Relaxed structures: ThCl4

Films of ThCl4 with (100) faces were cut to different thicknesses. Each has the bulk's composition, and bare surfaces. The in-plane lattice was held at the bulk's, and all atoms relaxed.

ThCl4 (I41/a), relaxed in r2SCAN+D4:
{"group": "I4_1/a", "origin": 2, "cell": {"a": 6.424, "c": 12.966}, "sites": [["Cl", "16f", 0.1636, 0.0291, 0.7981], ["Th", "4b", 0, 0.25, 0.625]]}

The (100) surface of ThCl4 (I41/a), 6.4 Å film, relaxed in HSE06 (doubtful: the cells may differ in a second way, such as a distortion that only some of them made, so their differences needn't come from the stated change):
20
Lattice="12.8795 0 0 0 6.5648 0 0 0 19.0151" pbc="T T F"
Cl 1.63 1.794 6.614
Cl 8.03 5.076 6.614
Cl 5.258 2.122 6.672
Cl 4.402 5.404 6.672
Th 3.314 0.837 8.258
Th 6.345 4.12 8.258
Cl 7.994 1.899 8.644
Cl 1.665 5.181 8.644
Cl 10.856 0.41 9.182
Cl 11.684 3.693 9.182
Cl 4.416 2.872 9.833
Cl 5.244 6.155 9.833
Cl 1.555 1.384 10.371
Cl 8.105 4.666 10.371
Th 9.754 2.445 10.757
Th 12.785 5.728 10.757
Cl 11.698 1.161 12.343
Cl 10.841 4.443 12.343
Cl 8.069 1.489 12.401
Cl 1.59 4.771 12.401

The (100) surface of ThCl4 (I41/a), 6.4 Å film, relaxed in PBEsol (doubtful: the cells may differ in a second way, such as a distortion that only some of them made, so their differences needn't come from the stated change):
20
Lattice="12.7677 0 0 0 6.4392 0 0 0 19.0151" pbc="T T F"
Cl 1.597 1.796 6.649
Cl 7.979 5.016 6.649
Cl 5.213 2.077 6.698
Cl 4.363 5.297 6.698
Th 3.282 0.833 8.282
Th 6.294 4.053 8.282
Cl 7.905 1.829 8.654
Cl 1.671 5.049 8.654
Cl 10.753 0.367 9.162
Cl 11.591 3.586 9.162
Cl 4.369 2.853 9.853
Cl 5.207 6.073 9.853
Cl 1.521 1.39 10.361
Cl 8.054 4.61 10.361
Th 9.665 2.386 10.733
Th 12.678 5.606 10.733
Cl 11.597 1.142 12.317
Cl 10.746 4.362 12.317
Cl 7.98 1.423 12.366
Cl 1.595 4.643 12.366

The (100) surface of ThCl4 (I41/a), 6.4 Å film, relaxed in r2SCAN (doubtful: the cells may differ in a second way, such as a distortion that only some of them made, so their differences needn't come from the stated change):
20
Lattice="12.9727 0 0 0 6.492 0 0 0 19.0151" pbc="T T F"
Cl 1.65 1.824 6.619
Cl 8.079 5.07 6.619
Cl 5.317 2.074 6.677
Cl 4.412 5.32 6.677
Th 3.334 0.841 8.265
Th 6.396 4.087 8.265
Cl 8.044 1.852 8.645
Cl 1.685 5.098 8.645
Cl 10.914 0.347 9.178
Cl 11.788 3.593 9.178
Cl 4.428 2.899 9.838
Cl 5.302 6.145 9.838
Cl 1.558 1.394 10.37
Cl 8.172 4.64 10.37
Th 9.82 2.405 10.75
Th 12.882 5.651 10.75
Cl 11.804 1.172 12.338
Cl 10.898 4.418 12.338
Cl 8.136 1.422 12.396
Cl 1.593 4.668 12.396

The (100) surface of ThCl4 (I41/a), 6.4 Å film, relaxed in r2SCAN+D4 (doubtful: the cells may differ in a second way, such as a distortion that only some of them made, so their differences needn't come from the stated change):
20
Lattice="12.9645 0 0 0 6.4239 0 0 0 19.0151" pbc="T T F"
Cl 1.64 1.836 6.626
Cl 8.084 5.048 6.626
Cl 5.327 2.041 6.68
Cl 4.396 5.253 6.68
Th 3.324 0.844 8.264
Th 6.4 4.056 8.264
Cl 8.042 1.82 8.641
Cl 1.682 5.032 8.641
Cl 10.903 0.32 9.177
Cl 11.785 3.532 9.177
Cl 4.421 2.892 9.838
Cl 5.303 6.104 9.838
Cl 1.56 1.392 10.374
Cl 8.164 4.604 10.374
Th 9.806 2.368 10.751
Th 12.882 5.58 10.751
Cl 11.809 1.171 12.335
Cl 10.878 4.383 12.335
Cl 8.122 1.376 12.389
Cl 1.601 4.587 12.389

The (100) surface of ThCl4 (I41/a), 9.7 Å film, relaxed in HSE06:
30
Lattice="12.8795 0 0 0 6.5648 0 0 0 22.2347" pbc="T T F"
Cl 7.537 2.519 5.828
Cl 2.123 5.801 5.828
Cl 4.045 2.053 6.69
Cl 5.614 5.335 6.69
Th 6.339 3.005 8.015
Th 3.32 6.287 8.015
Cl 8.699 1.794 8.993
Cl 0.96 5.077 8.993
Cl 5.47 0.87 9.487
Cl 4.19 4.153 9.487
Cl 11.883 2.185 9.706
Cl 10.656 5.467 9.706
Cl 2.149 1.372 9.919
Cl 7.51 4.654 9.919
Th 12.855 0 11.117
Th 9.685 3.282 11.117
Cl 7.51 1.911 12.316
Cl 2.149 5.193 12.316
Cl 10.656 1.098 12.529
Cl 11.883 4.38 12.529
Cl 4.19 2.412 12.748
Cl 5.47 5.694 12.748
Cl 0.96 1.488 13.241
Cl 8.699 4.771 13.241
Th 3.32 0.278 14.22
Th 6.339 3.56 14.22
Cl 5.614 1.229 15.544
Cl 4.045 4.512 15.544
Cl 2.123 0.763 16.407
Cl 7.537 4.046 16.407

The (100) surface of ThCl4 (I41/a), 9.7 Å film, relaxed in PBEsol:
30
Lattice="12.7677 0 0 0 6.4392 0 0 0 22.2347" pbc="T T F"
Cl 7.454 2.481 5.882
Cl 2.122 5.701 5.882
Cl 3.994 2.065 6.764
Cl 5.582 5.284 6.764
Th 6.282 2.964 8.079
Th 3.294 6.184 8.079
Cl 8.61 1.731 9.017
Cl 0.965 4.95 9.017
Cl 5.406 0.864 9.57
Cl 4.17 4.084 9.57
Cl 11.769 2.154 9.699
Cl 10.575 5.374 9.699
Cl 2.12 1.395 9.949
Cl 7.456 4.615 9.949
Th 12.746 0 11.117
Th 9.597 3.22 11.117
Cl 7.456 1.825 12.285
Cl 2.12 5.044 12.285
Cl 10.575 1.065 12.536
Cl 11.769 4.285 12.536
Cl 4.17 2.355 12.664
Cl 5.406 5.575 12.664
Cl 0.965 1.489 13.217
Cl 8.61 4.708 13.217
Th 3.294 0.255 14.156
Th 6.282 3.475 14.156
Cl 5.582 1.155 15.471
Cl 3.994 4.374 15.471
Cl 2.122 0.738 16.352
Cl 7.454 3.958 16.352

The (100) surface of ThCl4 (I41/a), 9.7 Å film, relaxed in r2SCAN:
30
Lattice="12.9727 0 0 0 6.492 0 0 0 22.2347" pbc="T T F"
Cl 7.552 2.462 5.835
Cl 2.177 5.708 5.835
Cl 4.053 2.084 6.722
Cl 5.677 5.33 6.722
Th 6.384 2.983 8.041
Th 3.346 6.229 8.041
Cl 8.748 1.744 9.001
Cl 0.981 4.99 9.001
Cl 5.488 0.878 9.548
Cl 4.241 4.124 9.548
Cl 11.959 2.168 9.688
Cl 10.744 5.414 9.688
Cl 2.153 1.4 9.929
Cl 7.577 4.646 9.929
Th 12.952 0 11.117
Th 9.75 3.246 11.117
Cl 7.577 1.846 12.306
Cl 2.153 5.092 12.306
Cl 10.744 1.078 12.547
Cl 11.959 4.324 12.547
Cl 4.241 2.368 12.686
Cl 5.488 5.614 12.686
Cl 0.981 1.502 13.234
Cl 8.748 4.748 13.234
Th 3.346 0.263 14.194
Th 6.384 3.509 14.194
Cl 5.677 1.162 15.512
Cl 4.053 4.408 15.512
Cl 2.177 0.784 16.4
Cl 7.552 4.03 16.4

The (100) surface of ThCl4 (I41/a), 9.7 Å film, relaxed in r2SCAN+D4:
30
Lattice="12.9645 0 0 0 6.4239 0 0 0 22.2347" pbc="T T F"
Cl 7.536 2.387 5.85
Cl 2.188 5.599 5.85
Cl 4.034 2.077 6.745
Cl 5.689 5.289 6.745
Th 6.384 2.941 8.057
Th 3.34 6.153 8.057
Cl 8.738 1.699 9.013
Cl 0.985 4.911 9.013
Cl 5.474 0.863 9.578
Cl 4.249 4.075 9.578
Cl 11.946 2.15 9.68
Cl 10.742 5.361 9.68
Cl 2.148 1.401 9.932
Cl 7.576 4.613 9.932
Th 12.947 0 11.117
Th 9.741 3.212 11.117
Cl 7.576 1.811 12.303
Cl 2.148 5.023 12.303
Cl 10.742 1.062 12.555
Cl 11.946 4.274 12.555
Cl 4.249 2.349 12.657
Cl 5.474 5.561 12.657
Cl 0.985 1.513 13.222
Cl 8.738 4.725 13.222
Th 3.34 0.27 14.178
Th 6.384 3.482 14.178
Cl 5.689 1.135 15.49
Cl 4.034 4.347 15.49
Cl 2.188 0.825 16.385
Cl 7.536 4.037 16.385

The (100) surface of ThCl4 (I41/a), 12.9 Å film, relaxed in HSE06:
40
Lattice="12.8795 0 0 0 6.5648 0 0 0 25.4543" pbc="T T F"
Cl 7.53 2.436 5.813
Cl 2.13 5.718 5.813
Cl 4.046 1.977 6.672
Cl 5.614 5.259 6.672
Th 6.335 2.93 8
Th 3.324 6.212 8
Cl 8.694 1.718 8.974
Cl 0.966 5.001 8.974
Cl 5.46 0.796 9.478
Cl 4.2 4.078 9.478
Cl 11.875 2.117 9.672
Cl 10.664 5.4 9.672
Cl 2.137 1.325 9.873
Cl 7.523 4.607 9.873
Th 9.673 3.221 11.08
Th 12.867 6.504 11.08
Cl 7.417 1.896 12.218
Cl 2.243 5.179 12.218
Cl 10.63 1.027 12.475
Cl 11.909 4.309 12.475
Cl 4.19 2.256 12.979
Cl 5.47 5.538 12.979
Cl 0.977 1.386 13.236
Cl 8.683 4.669 13.236
Th 3.233 0.061 14.374
Th 6.427 3.344 14.374
Cl 8.577 1.958 15.582
Cl 1.083 5.24 15.582
Cl 5.435 1.165 15.782
Cl 4.225 4.448 15.782
Cl 11.9 2.486 15.977
Cl 10.64 5.769 15.977
Cl 2.254 1.564 16.481
Cl 7.405 4.847 16.481
Th 12.775 0.352 17.454
Th 9.764 3.635 17.454
Cl 10.485 1.306 18.782
Cl 12.054 4.588 18.782
Cl 1.09 0.847 19.641
Cl 8.57 4.129 19.641

The (100) surface of ThCl4 (I41/a), 12.9 Å film, relaxed in PBEsol:
40
Lattice="12.7677 0 0 0 6.4392 0 0 0 25.4543" pbc="T T F"
Cl 7.43 2.457 5.896
Cl 2.146 5.676 5.896
Cl 3.985 2.05 6.794
Cl 5.591 5.269 6.794
Th 6.276 2.941 8.102
Th 3.3 6.161 8.102
Cl 8.613 1.704 9.011
Cl 0.963 4.924 9.011
Cl 5.396 0.843 9.602
Cl 4.18 4.062 9.602
Cl 11.764 2.117 9.7
Cl 10.58 5.337 9.7
Cl 2.11 1.385 9.954
Cl 7.466 4.605 9.954
Th 9.588 3.185 11.114
Th 12.755 6.405 11.114
Cl 7.367 1.825 12.203
Cl 2.209 5.045 12.203
Cl 10.549 1.022 12.521
Cl 11.795 4.241 12.521
Cl 4.165 2.198 12.933
Cl 5.411 5.418 12.933
Cl 0.983 1.394 13.252
Cl 8.593 4.614 13.252
Th 3.205 0.035 14.34
Th 6.371 3.254 14.34
Cl 8.494 1.834 15.5
Cl 1.082 5.054 15.5
Cl 5.38 1.102 15.754
Cl 4.196 4.322 15.754
Cl 11.78 2.377 15.852
Cl 10.563 5.596 15.852
Cl 2.229 1.515 16.443
Cl 7.347 4.735 16.443
Th 12.66 0.278 17.352
Th 9.684 3.498 17.352
Cl 10.369 1.17 18.661
Cl 11.975 4.389 18.661
Cl 1.046 0.763 19.558
Cl 8.53 3.982 19.558

The (100) surface of ThCl4 (I41/a), 12.9 Å film, relaxed in r2SCAN:
40
Lattice="12.9727 0 0 0 6.492 0 0 0 25.4543" pbc="T T F"
Cl 7.526 2.395 5.837
Cl 2.203 5.641 5.837
Cl 4.043 2.035 6.737
Cl 5.686 5.281 6.737
Th 6.377 2.928 8.052
Th 3.352 6.174 8.052
Cl 8.748 1.687 8.987
Cl 0.982 4.933 8.987
Cl 5.475 0.824 9.57
Cl 4.254 4.07 9.57
Cl 11.952 2.108 9.672
Cl 10.75 5.354 9.672
Cl 2.141 1.367 9.912
Cl 7.589 4.613 9.912
Th 9.741 3.191 11.098
Th 12.961 6.437 11.098
Cl 7.477 1.841 12.211
Cl 2.253 5.087 12.211
Cl 10.712 1.014 12.517
Cl 11.99 4.26 12.517
Cl 4.226 2.232 12.937
Cl 5.504 5.478 12.937
Cl 0.991 1.405 13.243
Cl 8.739 4.651 13.243
Th 3.255 0.055 14.356
Th 6.475 3.301 14.356
Cl 8.627 1.879 15.543
Cl 1.102 5.125 15.543
Cl 5.465 1.138 15.782
Cl 4.264 4.384 15.782
Cl 11.961 2.422 15.885
Cl 10.741 5.668 15.885
Cl 2.262 1.559 16.467
Cl 7.468 4.804 16.467
Th 12.864 0.318 17.402
Th 9.838 3.564 17.402
Cl 10.53 1.211 18.717
Cl 12.173 4.457 18.717
Cl 1.04 0.851 19.617
Cl 8.69 4.097 19.617

The (100) surface of ThCl4 (I41/a), 12.9 Å film, relaxed in r2SCAN+D4:
40
Lattice="12.9645 0 0 0 6.4239 0 0 0 25.4543" pbc="T T F"
Cl 7.51 2.341 5.87
Cl 2.213 5.553 5.87
Cl 4.025 2.032 6.783
Cl 5.698 5.244 6.783
Th 6.376 2.887 8.089
Th 3.347 6.099 8.089
Cl 8.739 1.64 9.011
Cl 0.985 4.852 9.011
Cl 5.459 0.811 9.623
Cl 4.264 4.023 9.623
Cl 11.94 2.084 9.681
Cl 10.748 5.296 9.681
Cl 2.134 1.366 9.933
Cl 7.59 4.578 9.933
Th 9.734 3.15 11.113
Th 12.954 6.362 11.113
Cl 7.48 1.796 12.217
Cl 2.243 5.008 12.217
Cl 10.712 0.992 12.541
Cl 11.976 4.204 12.541
Cl 4.23 2.22 12.913
Cl 5.494 5.432 12.913
Cl 0.998 1.416 13.237
Cl 8.725 4.628 13.237
Th 3.252 0.062 14.341
Th 6.472 3.274 14.341
Cl 8.616 1.846 15.521
Cl 1.108 5.058 15.521
Cl 5.458 1.128 15.774
Cl 11.941 2.401 15.831
Cl 4.266 4.339 15.774
Cl 10.747 5.613 15.831
Cl 2.256 1.572 16.443
Cl 7.467 4.783 16.443
Th 12.858 0.325 17.365
Th 9.829 3.537 17.365
Cl 10.507 1.18 18.671
Cl 12.18 4.392 18.671
Cl 1.028 0.871 19.584
Cl 8.695 4.083 19.584
